Relaxed structures: Ba6Pt2PdAu

In Ba6Pt2PdAu, one Pt atom in 6 (site 1 of 2) was replaced by Mn, Ni or Cu. All runs used one cell of 30 atoms, in which the atoms and the lattice relaxed.

Ba6Pt2PdAu (R3), relaxed in r2SCAN:
{"group": "R3", "cell": {"a": 7.911, "c": 22.411}, "sites": [["Au", "3a", 0, 0, 0.5723], ["Ba", "9b", 0.0163, 0.3393, 0.3334], ["Ba", "9b", 0.0317, 0.6862, 0.8308], ["Pd", "3a", 0, 0, 0.0738], ["Pt", "3a", 0, 0, 0.2539], ["Pt", "3a", 0, 0, 0.7516]]}

Ba6Pt2PdAu (R3), relaxed in PBEsol:
{"group": "R3", "cell": {"a": 7.783, "c": 21.811}, "sites": [["Au", "3a", 0, 0, 0.4262], ["Ba", "9b", 0.0042, 0.3466, 0.0002], ["Ba", "9b", 0.0099, 0.648, 0.5025], ["Pd", "3a", 0, 0, 0.9246], ["Pt", "3a", 0, 0, 0.2498], ["Pt", "3a", 0, 0, 0.7473]]}

Ba6Pt2PdAu (R3), relaxed in r2SCAN+rVV10:
{"group": "R3", "cell": {"a": 7.839, "c": 22.23}, "sites": [["Au", "3a", 0, 0, 0.4265], ["Ba", "9b", 0.0037, 0.3467, 0], ["Ba", "9b", 0.01, 0.6482, 0.5026], ["Pd", "3a", 0, 0, 0.9252], ["Pt", "3a", 0, 0, 0.2494], ["Pt", "3a", 0, 0, 0.747]]}

Ba6Pt2PdAu (R3), relaxed in HSE06:
{"group": "R3", "cell": {"a": 7.961, "c": 22.509}, "sites": [["Au", "3a", 0, 0, 0.5719], ["Ba", "9b", 0.0177, 0.3391, 0.3335], ["Ba", "9b", 0.0336, 0.6885, 0.8309], ["Pd", "3a", 0, 0, 0.0737], ["Pt", "3a", 0, 0, 0.2537], ["Pt", "3a", 0, 0, 0.7514]]}

Mn substituting for Pt (site 1 of 2) in Ba6Pt2PdAu (R3), 1 in 6, spin-polarized, relaxed in r2SCAN:
30
Lattice="3.9995 -6.9273 0 7.9989 0 0 0 0 22.1539" pbc="T T T"
Ba 6.754 -6.886 0.059
Ba 10.585 -4.562 0.059
Ba 6.658 -2.406 0.059
Pd 0 0 1.69
Pt 7.999 -4.618 1.925
Ba 9.517 -6.791 3.692
Ba 5.358 -4.846 3.692
Ba 9.122 -2.217 3.692
Au 3.999 -2.309 5.338
Pt 0 0 5.705
Ba 2.707 -4.563 7.42
Ba 6.598 -2.302 7.42
Ba 2.694 -0.063 7.42
Pt 3.999 -2.309 9.253
Pd 7.999 -4.618 9.371
Ba 5.288 -4.624 10.988
Ba 1.351 -2.268 10.988
Ba 5.359 -0.036 10.988
Pt 7.999 -4.618 12.515
Au 0 0 13.302
Ba 7.079 -6.875 14.538
Ba 10.413 -4.286 14.538
Ba 6.504 -2.693 14.538
Mn 0 0 15.971
Pd 3.999 -2.309 16.439
Ba 5.204 -4.436 18.454
Ba 1.555 -2.289 18.454
Ba 5.239 -0.202 18.454
Au 7.999 -4.618 20.162
Pt 3.999 -2.309 20.445

Mn substituting for Pt (site 1 of 2) in Ba6Pt2PdAu (R3), 1 in 6, spin-polarized, relaxed in PBEsol:
30
Lattice="3.9237 -6.7961 0 7.8474 0 0 0 0 21.5169" pbc="T T T"
Ba 6.619 -6.762 0.039
Ba 10.394 -4.48 0.039
Ba 6.53 -2.351 0.039
Pd 0 0 1.667
Pt 7.847 -4.531 1.843
Ba 9.312 -6.68 3.586
Ba 5.253 -4.724 3.586
Ba 8.977 -2.187 3.586
Au 3.924 -2.265 5.26
Pt 0 0 5.516
Ba 2.625 -4.503 7.213
Ba 6.511 -2.271 7.213
Ba 2.635 -0.022 7.213
Pt 3.924 -2.265 8.933
Pd 7.847 -4.531 9.168
Ba 5.148 -4.534 10.682
Ba 1.347 -2.191 10.682
Ba 5.276 -0.071 10.682
Pt 7.847 -4.531 12.137
Au 0 0 12.9
Ba 6.909 -6.738 14.14
Ba 10.229 -4.24 14.14
Ba 6.405 -2.614 14.14
Mn 0 0 15.535
Pd 3.924 -2.265 15.985
Ba 5.088 -4.403 17.907
Ba 1.491 -2.205 17.907
Ba 5.193 -0.189 17.907
Au 7.847 -4.531 19.561
Pt 3.924 -2.265 19.809

Mn substituting for Pt (site 1 of 2) in Ba6Pt2PdAu (R3), 1 in 6, spin-polarized, relaxed in r2SCAN+rVV10:
30
Lattice="3.9592 -6.8576 0 7.9185 0 0 0 0 21.9526" pbc="T T T"
Ba 6.668 -6.835 0.058
Ba 10.504 -4.523 0.058
Ba 6.583 -2.357 0.058
Pd 0 0 1.714
Pt 7.918 -4.572 1.884
Ba 9.39 -6.738 3.663
Ba 5.306 -4.763 3.663
Ba 9.059 -2.214 3.663
Au 3.959 -2.286 5.357
Pt 0 0 5.63
Ba 2.651 -4.546 7.36
Ba 6.571 -2.288 7.36
Ba 2.656 -0.023 7.36
Pt 3.959 -2.286 9.123
Pd 7.918 -4.572 9.34
Ba 5.188 -4.58 10.889
Ba 1.358 -2.203 10.889
Ba 5.332 -0.075 10.889
Pt 7.918 -4.572 12.346
Au 0 0 13.171
Ba 7.025 -6.803 14.396
Ba 10.298 -4.229 14.396
Ba 6.432 -2.683 14.396
Mn 0 0 15.825
Pd 3.959 -2.286 16.299
Ba 5.166 -4.412 18.277
Ba 1.515 -2.268 18.277
Ba 5.197 -0.178 18.277
Au 7.918 -4.572 20.012
Pt 3.959 -2.286 20.24

Ni substituting for Pt (site 1 of 2) in Ba6Pt2PdAu (R3), 1 in 6, relaxed in r2SCAN:
30
Lattice="3.9516 -6.8444 0 7.9032 0 0 0 0 22.3716" pbc="T T T"
Pd 0 0 1.638
Pt 7.903 -4.563 1.891
Ba 9.395 -6.711 3.666
Ba 5.298 -4.781 3.666
Ba 9.017 -2.198 3.666
Au 3.952 -2.281 5.344
Pt 0 0 5.682
Ba 2.737 -4.521 7.463
Ba 6.499 -2.213 7.463
Ba 2.619 -0.11 7.463
Pd 7.903 -4.563 9.123
Pt 3.952 -2.281 9.369
Ba 9.026 -6.764 11.143
Ba 5.436 -4.435 11.143
Ba 9.248 -2.49 11.143
Au 0 0 12.851
Pt 7.903 -4.563 13.149
Ba 6.504 -6.766 14.929
Ba 10.511 -4.674 14.929
Ba 6.695 -2.249 14.929
Pd 3.952 -2.281 16.566
Ni 0 0 16.787
Ba 5.053 -4.49 18.576
Ba 1.488 -2.131 18.576
Ba 5.314 -0.224 18.576
Au 7.903 -4.563 20.232
Pt 3.952 -2.281 20.574
Ba 6.691 -6.802 22.358
Ba 10.448 -4.493 22.358
Ba 6.57 -2.394 22.358

Ni substituting for Pt (site 1 of 2) in Ba6Pt2PdAu (R3), 1 in 6, relaxed in PBEsol:
30
Lattice="3.8856 -6.7301 0 7.7712 0 0 0 0 21.7636" pbc="T T T"
Pd 0 0 1.62
Pt 7.771 -4.487 1.808
Ba 9.217 -6.606 3.566
Ba 5.212 -4.679 3.566
Ba 8.884 -2.174 3.566
Au 3.886 -2.243 5.235
Pt 0 0 5.504
Ba 2.674 -4.458 7.259
Ba 6.41 -2.186 7.259
Ba 2.573 -0.086 7.259
Pd 7.771 -4.487 8.92
Pt 3.886 -2.243 9.088
Ba 8.895 -6.668 10.848
Ba 5.32 -4.37 10.848
Ba 9.098 -2.423 10.848
Au 0 0 12.554
Pt 7.771 -4.487 12.77
Ba 6.416 -6.659 14.526
Ba 10.33 -4.574 14.526
Ba 6.567 -2.227 14.526
Pd 3.886 -2.243 16.166
Ni 0 0 16.267
Ba 4.982 -4.441 18.067
Ba 1.434 -2.094 18.067
Ba 5.241 -0.195 18.067
Au 7.771 -4.487 19.702
Pt 3.886 -2.243 19.971
Ba 6.567 -6.701 21.739
Ba 10.291 -4.423 21.739
Ba 6.456 -2.337 21.739

Ni substituting for Pt (site 1 of 2) in Ba6Pt2PdAu (R3), 1 in 6, relaxed in r2SCAN+rVV10:
30
Lattice="3.9144 -6.78 0 7.8289 0 0 0 0 22.1888" pbc="T T T"
Pd 0 0 1.644
Pt 7.829 -4.52 1.855
Ba 9.285 -6.658 3.634
Ba 5.25 -4.712 3.634
Ba 8.952 -2.19 3.634
Au 3.914 -2.26 5.332
Pt 0 0 5.615
Ba 2.697 -4.495 7.402
Ba 6.459 -2.197 7.402
Ba 2.588 -0.088 7.402
Pd 7.829 -4.52 9.075
Pt 3.914 -2.26 9.272
Ba 8.959 -6.715 11.054
Ba 5.363 -4.401 11.054
Ba 9.165 -2.444 11.054
Au 0 0 12.776
Pt 7.829 -4.52 13.024
Ba 6.462 -6.707 14.807
Ba 10.406 -4.61 14.807
Ba 6.618 -2.243 14.807
Pd 3.914 -2.26 16.458
Ni 0 0 16.62
Ba 5.022 -4.467 18.421
Ba 1.449 -2.115 18.421
Ba 5.273 -0.197 18.421
Au 7.829 -4.52 20.091
Pt 3.914 -2.26 20.379
Ba 6.616 -6.753 22.171
Ba 10.369 -4.454 22.171
Ba 6.501 -2.353 22.171

Cu substituting for Pt (site 1 of 2) in Ba6Pt2PdAu (R3), 1 in 6, relaxed in r2SCAN:
30
Lattice="3.9676 -6.8721 0 7.9353 0 0 0 0 22.442" pbc="T T T"
Ba 6.704 -6.832 0.031
Ba 10.5 -4.523 0.031
Ba 6.602 -2.39 0.031
Pd 0 0 1.684
Pt 7.935 -4.581 1.915
Ba 9.433 -6.733 3.695
Ba 5.323 -4.802 3.695
Ba 9.05 -2.209 3.695
Au 3.968 -2.291 5.355
Pt 0 0 5.704
Ba 2.749 -4.535 7.474
Ba 6.52 -2.224 7.474
Ba 2.633 -0.113 7.474
Pd 7.935 -4.581 9.138
Pt 3.968 -2.291 9.377
Ba 9.095 -6.795 11.129
Ba 5.438 -4.479 11.129
Ba 9.272 -2.47 11.129
Au 0 0 12.926
Pt 7.935 -4.581 13.113
Ba 6.618 -6.813 14.884
Ba 10.527 -4.606 14.884
Ba 6.661 -2.325 14.884
Pd 3.968 -2.291 16.617
Cu 0 0 16.823
Ba 5.139 -4.422 18.691
Ba 1.536 -2.24 18.691
Ba 5.227 -0.21 18.691
Au 7.935 -4.581 20.392
Pt 3.968 -2.291 20.684

Cu substituting for Pt (site 1 of 2) in Ba6Pt2PdAu (R3), 1 in 6, relaxed in PBEsol:
30
Lattice="3.9006 -6.756 0 7.8012 0 0 0 0 21.8307" pbc="T T T"
Ba 6.577 -6.728 0.022
Ba 10.339 -4.452 0.022
Ba 6.487 -2.332 0.022
Pd 0 0 1.67
Pt 7.801 -4.504 1.832
Ba 9.253 -6.627 3.596
Ba 5.237 -4.7 3.596
Ba 8.914 -2.185 3.596
Au 3.901 -2.252 5.247
Pt 0 0 5.527
Ba 2.681 -4.47 7.271
Ba 6.431 -2.199 7.271
Ba 2.589 -0.087 7.271
Pd 7.801 -4.504 8.949
Pt 3.901 -2.252 9.096
Ba 8.97 -6.701 10.833
Ba 5.314 -4.418 10.833
Ba 9.12 -2.393 10.833
Au 0 0 12.641
Pt 7.801 -4.504 12.716
Ba 6.534 -6.698 14.479
Ba 10.335 -4.504 14.479
Ba 6.535 -2.309 14.479
Pd 3.901 -2.252 16.194
Cu 0 0 16.29
Ba 5.057 -4.375 18.175
Ba 1.484 -2.192 18.175
Ba 5.161 -0.189 18.175
Au 7.801 -4.504 19.853
Pt 3.901 -2.252 20.089

Cu substituting for Pt (site 1 of 2) in Ba6Pt2PdAu (R3), 1 in 6, relaxed in r2SCAN+rVV10:
30
Lattice="3.931 -6.8087 0 7.862 0 0 0 0 22.2373" pbc="T T T"
Ba 6.628 -6.785 0.026
Ba 10.424 -4.485 0.026
Ba 6.534 -2.348 0.026
Pd 0 0 1.691
Pt 7.862 -4.539 1.874
Ba 9.324 -6.68 3.661
Ba 5.277 -4.735 3.661
Ba 8.985 -2.203 3.661
Au 3.931 -2.27 5.337
Pt 0 0 5.634
Ba 2.705 -4.509 7.406
Ba 6.483 -2.211 7.406
Ba 2.605 -0.088 7.406
Pd 7.862 -4.539 9.093
Pt 3.931 -2.27 9.271
Ba 9.034 -6.751 11.032
Ba 5.36 -4.448 11.032
Ba 9.192 -2.418 11.032
Au 0 0 12.852
Pt 7.862 -4.539 12.964
Ba 6.582 -6.751 14.749
Ba 10.418 -4.542 14.749
Ba 6.586 -2.324 14.749
Pd 3.931 -2.27 16.487
Cu 0 0 16.619
Ba 5.1 -4.406 18.515
Ba 1.496 -2.213 18.515
Ba 5.197 -0.189 18.515
Au 7.862 -4.539 20.225
Pt 3.931 -2.27 20.474

Cu substituting for Pt (site 1 of 2) in Ba6Pt2PdAu (R3), 1 in 6, relaxed in HSE06:
30
Lattice="3.9959 -6.9211 0 7.9918 0 0 0 0 22.5704" pbc="T T T"
Ba 6.76 -6.881 0.044
Ba 10.571 -4.548 0.044
Ba 6.645 -2.414 0.044
Pd 0 0 1.703
Pt 7.992 -4.614 1.924
Ba 9.506 -6.766 3.723
Ba 5.371 -4.849 3.723
Ba 9.099 -2.227 3.723
Au 3.996 -2.307 5.377
Pt 0 0 5.731
Ba 2.782 -4.567 7.515
Ba 6.56 -2.228 7.515
Ba 2.646 -0.126 7.515
Pd 7.992 -4.614 9.183
Pt 3.996 -2.307 9.42
Ba 9.151 -6.846 11.185
Ba 5.479 -4.502 11.185
Ba 9.345 -2.494 11.185
Au 0 0 13.008
Pt 7.992 -4.614 13.167
Ba 6.684 -6.855 14.948
Ba 10.586 -4.626 14.948
Ba 6.705 -2.361 14.948
Pd 3.996 -2.307 16.712
Cu 0 0 16.905
Ba 5.177 -4.435 18.819
Ba 1.562 -2.266 18.819
Ba 5.248 -0.22 18.819
Au 7.992 -4.614 20.523
Pt 3.996 -2.307 20.81
